Crystal record: Sc6ZnInC2 (P4/mmm)

This crystal was derived from Lu6ZnSnC2 (P4/mmm; itself made from Mn3SnC by substitution) by replacing Sn by In, then replacing Lu by Sc.

The geometry is from PBEsol (VASP, 520 eV cutoff) under symmetry constraints. Values from the machine-learned potential MACE-MPA-0 follow a separate relaxation.

Computing times, on virtual CPUs of a shared server
Method | k-points | One run
PBEsol (VASP) | 7×7×3 | 3.4 min on 1 CPU
MACE-MPA-0 | n/a | under 1 s on 1 CPU
One run is the wall time to compute the 10-atom cell from scratch, at fixed geometry with those k-points, plus any analysis of its bands, orbitals and charges, which differs between methods.

The density of states is a broadened average over interpolated bands, and can be 20% or more from the value at the Fermi level itself. The formation energy's elemental references include diamond-cubic C.

The crystal is tetragonal (P4/mmm). Its primitive cell in JSON:
{"lattice_angstrom": [[0.0, 3.1674, -3.1674], [0.0, 3.1674, 3.1674], [8.9868, 0.0, 0.0]], "species": ["C", "C", "Zn", "In", "Sc", "Sc", "Sc", "Sc", "Sc", "Sc"], "fractional": [[0.5, 0.5, 0.2497], [0.5, 0.5, 0.7503], [0.0, 0.0, 0.0], [0.0, 0.0, 0.5], [0.5, 0.5, 0.0], [0.5, 0.0, 0.247], [0.0, 0.5, 0.247], [0.5, 0.5, 0.5], [0.5, 0.0, 0.753], [0.0, 0.5, 0.753]]}

At 0 K, MACE-MPA-0 finds no imaginary vibration in a supercell of 40 atoms.

Property | Method and value
Formation energy (eV/atom) | PBEsol gives −0.579, MACE-MPA-0 gives −0.588
Volume per atom (Å³) | PBEsol gives 18.03, MACE-MPA-0 gives 18.33
Bulk modulus (GPa) | MACE-MPA-0 gives 95
Density of states at E_F (states/eV per atom) | PBEsol gives 0.79

It has no band gap in PBEsol, and the states at the Fermi level are mainly Sc d.